Computed properties of AuAgSn4 (P2/m)

The starting structure is a calculated one from the Alexandria database (agm005818452).

Method
Structure relaxed by PBEsol in a DFT program. Relaxed separately: the hybrid HSE06, the machine-learned potential PET-OMAD-S and r2SCAN.

Computing times, on virtual CPUs of a shared AMD EPYC server
Method | k-points | One run
PBEsol | 8×8×6 | 79 s on 1 CPU
r2SCAN | 8×8×6 | 63 s on 1 CPU
HSE06 | 7×7×5 | 64 s on 6 CPUs
PET-OMAD-S | n/a | under 1 s on 1 CPU
One run is the wall time to compute the 6-atom cell from scratch, at fixed geometry with those k-points, plus any analysis of its bands, orbitals and charges, which differs between methods.

HSE06 tends to make a metal's bands too wide and its moments too large, so a GGA is often nearer to measurement. The density of states is a broadened average over interpolated bands, and can be 20% or more from the value at the Fermi level itself.

Properties
Formation energy (eV/atom): PBEsol gives −0.077, HSE06 gives 0.031, PET-OMAD-S gives −0.080, r2SCAN gives 0.046
Volume per atom (Å³): PBEsol gives 24.81, HSE06 gives 25.43, PET-OMAD-S gives 24.76, r2SCAN gives 25.41
Bulk modulus (GPa): PBEsol gives 71, PET-OMAD-S gives 62
Density of states at E_F (states/eV per atom): PBEsol gives 0.45, HSE06 gives 0.39, r2SCAN gives 0.40
Shear modulus (GPa): PBEsol gives 6, PET-OMAD-S gives 8
Debye temperature from elasticity (K): PBEsol gives 93, PET-OMAD-S gives 111

It has no band gap in PBEsol. It has none in HSE06 either.

Stability
At 0 K, PBEsol finds no imaginary vibration at the zone centre, though r2SCAN finds almost no stiffness against one strain.

Structure
The crystal is monoclinic (P2/m). Its primitive cell in JSON:
{"lattice_angstrom": [[4.8076, -0.0249, -0.0797], [0.0213, 4.6042, -0.1527], [0.5756, 0.2198, 6.7092]], "species": ["Ag", "Sn", "Sn", "Sn", "Sn", "Au"], "fractional": [[0.0, 0.0, 0.0], [0.014, 0.5, 0.258], [0.986, 0.5, 0.742], [0.4841, 0.0, 0.2445], [0.5159, 0.0, 0.7555], [0.5, 0.5, 0.5]]}